Relaxed structures: TiCo2Al2

Films of TiCo2Al2 with (11-20) faces were cut to different thicknesses. Each has the bulk's composition, and bare surfaces. The in-plane lattice was held at the bulk's, and all atoms relaxed.

The (11-20) surface of TiCo2Al2 (R3m), 4.1 Å film, spin-polarized, relaxed in PBEsol:
15
Lattice="10.135 0.0026 0 -0.7415 4.6861 0 0 0 15.741" pbc="T T F"
Ti 9.27 2.092 6.316
Al 1.651 4.463 6.436
Al 5.655 3.271 6.462
Co 8.151 0.27 6.76
Co 3.829 1.679 6.788
Al 5.94 0.917 7.87
Al 1.55 2.161 7.87
Co 7.692 2.558 7.87
Co 3.552 3.867 7.87
Ti -0.698 4.458 7.87
Co 8.151 0.27 8.981
Co 3.829 1.679 8.953
Al 5.655 3.271 9.279
Al 1.651 4.463 9.305
Ti 9.27 2.092 9.425

The (11-20) surface of TiCo2Al2 (R3m), 5.5 Å film, spin-polarized, relaxed in PBEsol:
20
Lattice="10.135 0.0026 0 -0.7415 4.6861 0 0 0 17.1115" pbc="T T F"
Ti 9.211 2.036 6.317
Al 5.63 3.218 6.435
Al 1.665 4.644 6.433
Co 8.073 0.204 6.949
Co 3.914 1.665 7.093
Al 1.671 2.257 7.659
Co 3.529 3.883 7.743
Co 7.696 2.576 7.781
Ti 9.37 4.441 7.81
Al 5.972 0.865 7.877
Al 5.601 3.208 9.234
Co 8.067 0.233 9.33
Ti 9.74 2.098 9.302
Co 3.9 1.54 9.368
Al 1.3 4.6 9.453
Co 3.544 4.008 10.018
Co 7.702 2.547 10.163
Al 6.001 0.874 10.677
Al 2.036 2.301 10.679
Ti 8.84 4.379 10.794

The (11-20) surface of TiCo2Al2 (R3m), 6.9 Å film, spin-polarized, relaxed in PBEsol:
25
Lattice="10.135 0.0026 0 -0.7415 4.6861 0 0 0 18.482" pbc="T T F"
Ti 9.055 2.145 6.248
Al 5.67 3.268 6.445
Al 1.771 4.578 6.368
Co 8.122 0.249 6.917
Co 3.915 1.702 6.977
Al 1.603 2.187 7.572
Ti -0.679 4.443 7.693
Al 5.956 0.884 7.828
Co 7.66 2.584 7.907
Co 3.532 3.872 7.863
Co 8.13 0.177 9.241
Co 3.786 1.62 9.241
Ti 9.508 2.013 9.241
Al 5.537 3.237 9.241
Al 1.575 4.425 9.241
Co 7.66 2.584 10.575
Co 3.532 3.872 10.619
Al 5.956 0.884 10.654
Ti -0.679 4.443 10.789
Al 1.603 2.187 10.909
Co 3.915 1.702 11.505
Co 8.122 0.249 11.565
Al 5.67 3.268 12.037
Al 1.771 4.578 12.114
Ti 9.055 2.145 12.234

The (11-20) surface of TiCo2Al2 (R3m), 8.2 Å film, spin-polarized, relaxed in PBEsol:
30
Lattice="10.135 0.0026 0 -0.7415 4.6861 0 0 0 19.8524" pbc="T T F"
Ti 8.949 1.919 6.219
Al 2.563 0.055 6.281
Al 5.575 3.239 6.457
Co 8.053 0.117 7.135
Co 3.858 1.734 7.253
Al 1.518 2.324 7.292
Ti -0.635 4.303 7.575
Al 5.937 0.901 7.89
Co 7.701 2.535 7.884
Co 3.492 3.93 7.866
Al 5.625 3.278 9.146
Al 1.51 4.685 9.12
Ti 9.704 1.884 9.154
Co 8.096 0.279 9.452
Co 3.942 1.641 9.53
Co 3.572 3.984 10.323
Co 7.725 2.622 10.4
Al 5.996 0.935 10.706
Al 1.881 2.342 10.732
Ti 9.333 4.227 10.698
Co 8.072 0.192 11.968
Co 3.863 1.587 11.986
Al 5.567 3.244 11.963
Ti -0.264 1.96 12.278
Co 3.488 4.077 12.599
Al 1.147 4.667 12.56
Co 7.683 2.46 12.718
Al 5.946 0.896 13.396
Al 2.192 2.398 13.572
Ti 8.579 4.262 13.634
